Relaxed structures: MgCdW2O6

Biaxial strain was applied to MgCdW2O6 in the (010) plane. Positive strain is tensile. Indices refer to the conventional cell of the ordered crystal (Pmn21). The atoms and the rest of the lattice relaxed, so that the only stress is the imposed one.

MgCdW2O6 (Pmn21), -1.2% biaxial strain in the (010) plane, relaxed in PBEsol (VASP):
{"group": "Pmn2_1", "cell": {"a": 7.117, "b": 5.503, "c": 5.465}, "sites": [["Cd", "2a", 0, 0.2048, 0.4872], ["Mg", "2a", 0, 0.683, 0.0534], ["O", "2a", 0, 0.2633, 0.896], ["O", "2a", 0, 0.7208, 0.6961], ["O", "4b", 0.1879, 0.4674, 0.2701], ["O", "4b", 0.2038, 0.9448, 0.1718], ["W", "4b", 0.2271, 0.7556, 0.4918]]}

MgCdW2O6 (Pmn21), -2.4% biaxial strain in the (010) plane, relaxed in PBEsol (VASP):
{"group": "Pmn2_1", "cell": {"a": 7.031, "b": 5.578, "c": 5.398}, "sites": [["Cd", "2a", 0, 0.2024, 0.4822], ["Mg", "2a", 0, 0.6818, 0.0573], ["O", "2a", 0, 0.2652, 0.8935], ["O", "2a", 0, 0.7225, 0.7013], ["O", "4b", 0.188, 0.4682, 0.2714], ["O", "4b", 0.2043, 0.9455, 0.1699], ["W", "4b", 0.226, 0.7556, 0.4916]]}

MgCdW2O6 (Pmn21), -3.6% biaxial strain in the (010) plane, relaxed in PBEsol (VASP):
{"group": "Pmn2_1", "cell": {"a": 6.945, "b": 5.661, "c": 5.332}, "sites": [["Cd", "2a", 0, 0.2004, 0.4765], ["Mg", "2a", 0, 0.6805, 0.0611], ["O", "2a", 0, 0.2653, 0.8909], ["O", "2a", 0, 0.7255, 0.7065], ["O", "4b", 0.1888, 0.4702, 0.273], ["O", "4b", 0.2046, 0.9463, 0.1676], ["W", "4b", 0.2254, 0.7555, 0.4919]]}

MgCdW2O6 (Pmn21), -3.6% biaxial strain in the (010) plane, other dimensions held, relaxed in PBEsol (VASP):
{"group": "Pmn2_1", "cell": {"a": 6.945, "b": 5.43, "c": 5.332}, "sites": [["Cd", "2a", 0, 0.1997, 0.484], ["Mg", "2a", 0, 0.6682, 0.0574], ["O", "2a", 0, 0.2699, 0.8927], ["O", "2a", 0, 0.7285, 0.7071], ["O", "4b", 0.1887, 0.4615, 0.2762], ["O", "4b", 0.2009, 0.9377, 0.162], ["W", "4b", 0.223, 0.7575, 0.4913]]}
